Monoclinic In2AlP2Sb from first principles

In2AlP2Sb was derived from In2AlP2As (Cm; itself made from InP by substitution) by replacing As by Sb.

Method
The geometry is from r2SCAN (our DFT code, 500 eV cutoff) under symmetry constraints. Single-point runs followed with the hybrid HSE06 (VASP).

Computing times, on virtual CPUs of a shared AMD EPYC server
Method | k-points | One run
r2SCAN (our DFT code) | 7×7×5 | 66 s on 1 CPU
r2SCAN (VASP) | 7×7×5 | not given
mBJ (VASP) | 7×7×5 | not given
PBE0 (VASP) | 4×4×3 | not given
HSE06 (VASP) | 4×4×3 | not given
One run is the wall time to compute the 6-atom cell from scratch, at fixed geometry with those k-points, plus any analysis of its bands, orbitals and charges, which differs between methods. Semilocal runs correct the energies, forces and stresses of HSE06 (VASP) for a coarse k-mesh, and a single run's time leaves them out.

Spin-orbit coupling is left out of the properties listed below, though the crystal holds Sb. The formation energy's elemental references include orthorhombic P. For the thermal conductivity, force constants were fitted to randomly displaced supercells, with k-meshes of their own, for the phonons' Boltzmann equation with three-phonon, four-phonon and isotope scattering. The crystal is perfect, ordered and at its 0 K volume, and conduction and scattering by electrons are left out. With r2SCAN or PBEsol, half of about 90 measured crystals came within a fifth and nine in ten within a factor of 2, not counting the softest and most anharmonic, for which no value is given. A random alloy can conduct several times less than an ordered one, and tens of times less if its masses differ widely. A learned potential lacks long-range dipole forces, and is typically 10 to 25% from DFT. The HSE06 k-mesh is coarse, which can put its gap about 0.05 eV off.

Properties
Method | Band gap (eV) | Formation energy (eV/atom) | Volume per atom (Å³) | Mean lattice thermal conductivity at 300 K (W/(m K))
r2SCAN | 0.84 | −0.374 | 26.55 | 16.4
HSE06 | 1.09 | n/a | n/a | n/a

In r2SCAN the gap is nearly direct; the valence edge is mainly Sb p; the conduction edge is mainly In s and P s. PBE0 typically makes a semiconductor's gap 0.5 eV too wide. The hybrid PBE0 in the program VASP disagrees on the band gap, giving 1.72 eV. OptB86b-vdW in the program VASP disagrees on the band gap, giving 0.35 eV. The cohesive energies that follow leave out zero-point motion and spin-orbit coupling. Auxiliary-field quantum Monte Carlo (AFQMC, in our DFT code with VASP) gives a cohesive energy of 3.48 ± 0.10 eV/atom at the r2SCAN geometry, while PBEsol gives 3.58, r2SCAN gives 3.33, Hartree-Fock gives 1.83 and the RPA on Hartree-Fock's orbitals gives 3.07.

Stability
At 0 K, r2SCAN finds no imaginary vibration at the zone centre.

Structure
The crystal is monoclinic, Cm (No. 8), with a = 13.988 Å, b = 4.203 Å, c = 5.966 Å, β = 114.7°. Its sites are Al 2a (0.6540, 0, 0.638); P 2a (0.5099, 0, 0.747), 2a (0.1630, 0, 0.439); Sb 2a (0.8260, 0, 0.060); In 2a (0.0148, 0, 0.000), 2a (0.3322, 0, 0.367).